Crystal record: Sc4AsS2 (Cmcm)

The starting structure is a calculated one from the Open Quantum Materials Database.

Method
We optimised the atoms and lattice with plane-wave r2SCAN in VASP, keeping the symmetry. We then ran BEEF-vdW (VASP) on the result. For comparison we relaxed it with PBEsol (Quantum ESPRESSO) and the machine-learned potential MACE-MPA-0.

Computing times, on virtual CPUs of a shared Intel Xeon server
Method | k-points | One run
r2SCAN (VASP) | 9×9×3 | not given
PBEsol (Quantum ESPRESSO) | 9×9×3 | 5.6 min on 8 CPUs
BEEF-vdW (VASP) | 9×9×3 | not given
MACE-MPA-0 | n/a | under 1 s on 1 CPU
One run is the wall time to compute the 14-atom cell from scratch, at fixed geometry with those k-points, plus any analysis of its bands, orbitals and charges, which differs between methods.

The formation energy's elemental references include the S8 molecule. BEEF-vdW is a GGA with nonlocal correlation for dispersion forces, fitted with surface chemistry in mind. The density of states is a broadened average over interpolated bands, and can be 20% or more from the value at the Fermi level itself. The k-mesh alone can make changes of about 3% in the density of states, so its trend here is hardly resolved.

Structure
data_Sc4AsS2
_symmetry_space_group_name_H-M 'Cmcm'
_symmetry_Int_Tables_number 63
_cell_length_a 3.696
_cell_length_b 11.988
_cell_length_c 12.182
_cell_angle_alpha 90
_cell_angle_beta 90
_cell_angle_gamma 90
loop_
_atom_site_label
_atom_site_fract_x
_atom_site_fract_y
_atom_site_fract_z
S1 0 0.6356 0.0611
Sc1 0 0 0
Sc2 0 0.5569 0.25
Sc3 0 0.2715 0.1222
As1 0 0.1063 0.75

Properties
Method | Formation energy (eV/atom) | Volume per atom (Å³) | Bulk modulus (GPa) | Density of states within 0.4 eV of E_F (states/eV per atom)
r2SCAN | −1.688 | 19.28 | n/a | 0.55
PBEsol | −1.610 | 18.55 | n/a | 0.59
MACE-MPA-0 | −1.509 | 19.29 | 99 | n/a
BEEF-vdW | n/a | n/a | n/a | 0.62

It has no band gap in r2SCAN, and the states at the Fermi level are mainly Sc d. r2SCAN in the program GPAW has no result, as it didn't converge within the allowed steps.

Stability
At 0 K, MACE-MPA-0 finds it unstable, with imaginary vibration at the zone centre (down to 59i cm⁻¹).